Relaxed structures: Ti3NiS6

Films of Ti3NiS6 with (11-20) faces were cut to different thicknesses. Each has the bulk's composition, and bare surfaces. The in-plane lattice was held at the bulk's, and all atoms relaxed.

The (11-20) surface of Ti3NiS6 (R-3), 5.8 Å film, relaxed in r2SCAN:
20
Lattice="8.8324 0.0259 0 -1.0168 6.5098 0 0 0 17.8132" pbc="T T F"
S 7.749 1.327 6.211
S 4.256 5.38 6.427
S 1.804 3.281 6.488
Ti 5.916 0.885 7.523
Ti -0.297 3.048 7.505
Ti 2.254 5.313 7.576
Ni 3.883 3.321 7.666
S -0.133 5.395 8.218
S 3.551 1.157 8.299
S 6.056 3.252 8.299
S 6.684 0.042 9.514
S 0.357 2.111 9.514
S 3.024 4.382 9.595
Ni -0.992 6.457 10.147
Ti 0.637 4.464 10.237
Ti 4.205 0.22 10.308
Ti 6.824 2.409 10.29
S 1.087 6.497 11.325
S 7.468 4.424 11.386
S 4.991 1.967 11.602

The (11-20) surface of Ti3NiS6 (R-3), 5.8 Å film, relaxed in PBEsol:
20
Lattice="8.6734 0.001 0 -1.0165 6.402 0 0 0 17.8132" pbc="T T F"
S 7.601 1.277 6.219
S 1.781 3.191 6.51
S 4.191 5.247 6.463
Ti 5.769 0.883 7.54
Ti -0.324 3.017 7.524
Ti 2.179 5.224 7.603
Ni 3.818 3.246 7.68
S -0.17 5.338 8.217
S 3.435 1.144 8.319
S 5.946 3.224 8.329
S 0.393 2.058 9.494
S 5.54 6.38 9.484
S 2.982 4.266 9.596
Ni -1.006 6.358 10.133
Ti 0.633 4.379 10.211
Ti 4.153 0.185 10.289
Ti 6.733 2.32 10.273
S 2.048 0.01 11.303
S 7.294 4.357 11.35
S 4.901 1.926 11.594

The (11-20) surface of Ti3NiS6 (R-3), 8.6 Å film, relaxed in r2SCAN:
30
Lattice="8.8324 0.0259 0 -1.0168 6.5098 0 0 0 20.6943" pbc="T T F"
S 7.742 1.366 6.129
S 4.293 5.289 6.433
S 1.821 3.257 6.472
Ti 5.931 0.828 7.447
Ti -0.319 3.059 7.495
Ni 3.926 3.251 7.599
Ti 2.221 5.291 7.603
S 3.634 1.089 8.259
S 6.117 3.189 8.292
S -0.08 5.344 8.272
S 0.447 2.066 9.42
S 5.697 6.455 9.431
S 3.068 4.285 9.493
Ni 0 0 10.347
Ti 4.416 0.013 10.347
Ti 6.978 2.238 10.285
Ti 0.838 4.297 10.41
S 4.748 2.251 11.201
S 2.119 0.081 11.263
S 7.369 4.469 11.274
S 7.895 1.191 12.422
S 1.698 3.347 12.403
S 4.182 5.447 12.436
Ti 5.594 1.245 13.092
Ni 3.89 3.285 13.096
Ti 8.134 3.477 13.199
Ti 1.885 5.708 13.247
S 5.995 3.279 14.222
S 3.522 1.247 14.261
S 0.073 5.17 14.565

The (11-20) surface of Ti3NiS6 (R-3), 8.6 Å film, relaxed in PBEsol:
30
Lattice="8.6734 0.001 0 -1.0165 6.402 0 0 0 20.6943" pbc="T T F"
S 7.587 1.336 6.175
S 1.778 3.199 6.529
S 4.207 5.191 6.496
Ti 5.775 0.853 7.494
Ti -0.358 3.044 7.555
Ni 3.837 3.201 7.647
Ti 2.145 5.222 7.668
S 3.498 1.096 8.315
S 5.979 3.184 8.343
S -0.134 5.311 8.33
S 0.472 2.029 9.417
S 5.572 6.296 9.411
S 3.013 4.179 9.528
Ni 0 0 10.347
Ti 4.337 0.001 10.347
Ti 6.859 2.165 10.282
Ti 0.797 4.238 10.412
S 4.644 2.224 11.167
S 2.085 0.107 11.283
S 7.185 4.374 11.277
S 7.79 1.092 12.364
S 1.678 3.219 12.351
S 4.159 5.307 12.379
Ti 5.512 1.181 13.026
Ni 3.82 3.203 13.047
Ti 8.015 3.359 13.139
Ti 1.882 5.55 13.2
S 3.45 1.213 14.199
S 5.879 3.205 14.165
S 0.07 5.068 14.519

The (11-20) surface of Ti3NiS6 (R-3), 11.5 Å film, relaxed in r2SCAN:
40
Lattice="8.8324 0.0259 0 -1.0168 6.5098 0 0 0 23.5754" pbc="T T F"
S 7.81 1.276 6.156
S 1.823 3.264 6.425
S 4.297 5.278 6.392
Ti 5.96 0.814 7.455
Ti -0.317 3.017 7.478
Ni 3.945 3.246 7.551
Ti 2.241 5.276 7.559
S 3.646 1.082 8.22
S 6.131 3.163 8.251
S -0.067 5.321 8.256
S 0.465 2.04 9.391
S 3.085 4.278 9.448
S 5.709 6.427 9.416
Ti 6.976 2.226 10.33
Ti 4.426 0.019 10.368
Ti 0.838 4.289 10.354
Ni -0.995 6.471 10.372
S 2.175 0.018 11.257
S 4.794 2.197 11.289
S 7.423 4.391 11.271
S 7.947 1.097 12.286
S 1.733 3.25 12.318
S 4.3 5.412 12.305
Ti 5.764 1.067 13.245
Ni 3.886 3.307 13.204
Ti 8.314 3.275 13.208
Ti 2.053 5.489 13.222
S -0.194 5.499 14.127
S 3.443 1.228 14.184
S 6.014 3.377 14.16
S 6.609 0.131 15.325
S 2.958 4.456 15.32
S 0.262 2.186 15.355
Ni 8.796 0.047 16.025
Ti 0.65 4.501 16.016
Ti 4.224 0.251 16.097
Ti 6.78 2.48 16.12
S 7.426 4.526 17.183
S 1.068 6.514 17.151
S 4.93 2.018 17.419

The (11-20) surface of Ti3NiS6 (R-3), 11.5 Å film, relaxed in PBEsol:
40
Lattice="8.6734 0.001 0 -1.0165 6.402 0 0 0 23.5754" pbc="T T F"
S 7.653 1.247 6.242
S 1.774 3.217 6.51
S 4.209 5.189 6.49
Ti 5.796 0.849 7.531
Ti -0.362 3.015 7.57
Ni 3.849 3.199 7.635
Ti 2.157 5.218 7.662
S 3.501 1.098 8.307
S 5.987 3.17 8.342
S -0.127 5.297 8.337
S 0.482 2.01 9.419
S 5.579 6.282 9.43
S 3.025 4.183 9.514
Ti 4.345 0.011 10.406
Ti 6.859 2.156 10.361
Ti 0.796 4.228 10.396
Ni -1 6.366 10.371
S 2.124 0.062 11.29
S 4.676 2.189 11.289
S 7.227 4.313 11.295
S 7.826 1.013 12.286
S 1.705 3.139 12.285
S 4.259 5.292 12.28
Ti 5.643 1.047 13.214
Ni 3.812 3.237 13.204
Ti 8.157 3.192 13.17
Ti 2.016 5.375 13.18
S 5.907 3.323 14.145
S -0.213 5.42 14.062
S 3.346 1.191 14.156
S 6.515 0.032 15.233
S 2.939 4.306 15.238
S 0.327 2.104 15.269
Ni 8.652 0.003 15.941
Ti 0.655 4.385 15.914
Ti 4.19 0.186 16.005
Ti 6.706 2.354 16.044
S 7.277 4.416 17.086
S 1.038 6.386 17.066
S 4.849 1.956 17.333
